Tetragonal Mn8Ge from first principles

The starting structure is a calculated one from the Alexandria database (agm005548580).

The geometry is from r2SCAN (our DFT code, 500 eV cutoff) under symmetry constraints. Values from the hybrid HSE06 (our DFT code), PBEsol (our DFT code) and the machine-learned potential PET-OMat-S follow a separate relaxation.

Computing times, on virtual CPUs of a shared AMD EPYC server
Method | k-points | One run
r2SCAN (our DFT code) | 10×10×10 | 76 s on 1 CPU
r2SCAN (VASP) | 10×10×10 | not given
PBEsol (our DFT code) | 10×10×10 | 41 s on 1 CPU
MS-PBEl (VASP) | 10×10×10 | not given
r2SCAN (our DFT code, second run) | 10×10×10 | 2.3 min on 2 CPUs
HSE06 (our DFT code) | 10×10×10 | 62 s on 16 CPUs
HSEsol (our DFT code) | 10×10×10 | 53 s on 16 CPUs
PET-OMat-S | n/a | 2.7 s on 1 CPU
One run is the wall time to compute the 9-atom cell from scratch, at fixed geometry with those k-points, plus any analysis of its bands, orbitals and charges, which differs between methods.

The properties listed below are for a state with no moment on Mn. Bulk Mn8Ge was computed without spin, since parallel spins gain little or nothing in it. At its relaxed geometry under PBEsol, an antiparallel start keeps its moments and ends about 10 meV per magnetic atom lower, which may be the k-mesh's error, so whether it is magnetic is left open. The formation energy's elemental references include antiferromagnetic fcc Mn. HSE06 tends to make a metal's bands too wide and its moments too large, so a GGA is often nearer to measurement. The density of states is a broadened average over interpolated bands, and can be 20% or more from the value at the Fermi level itself. A review of the runs doubts the formation energy from r2SCAN (our DFT code), r2SCAN (our DFT code, second run) and MS-PBEl (VASP), as a missing or small moment may come from starting with too little spin, or none.

Property | Method and value
Formation energy (eV/atom) | r2SCAN gives 0.418, PBEsol gives −0.061, PET-OMat-S gives −0.041
Volume per atom (Å³) | r2SCAN gives 10.83, HSE06 gives 10.64, PBEsol gives 10.72, PET-OMat-S gives 11.20
Bulk modulus (GPa) | PBEsol gives 272
Density of states at E_F (states/eV per atom) | r2SCAN gives 1.08, HSE06 gives 0.51, PBEsol gives 1.22
Shear modulus (GPa) | PBEsol gives 110
Debye temperature from elasticity (K) | PBEsol gives 534
Highest phonon at Γ (cm⁻¹) | HSE06 gives 345, PBEsol gives 328, PET-OMat-S gives 285

It has no band gap in r2SCAN, and the states at the Fermi level are mainly Mn d. It has none in HSE06 or HSEsol either.

At 0 K, PBEsol finds no imaginary vibration at the zone centre, though PET-OMat-S finds it unstable, with imaginary vibration at the zone centre (down to 69i cm⁻¹). In r2SCAN it is unstable against its elements.

The crystal is tetragonal, I4/mmm (No. 139), with a = 7.450 Å, c = 3.512 Å. Its sites are Mn 8h (0.323, 0.323, 0), 8i (0, 0.344, 0); Ge 2a (0, 0, 0).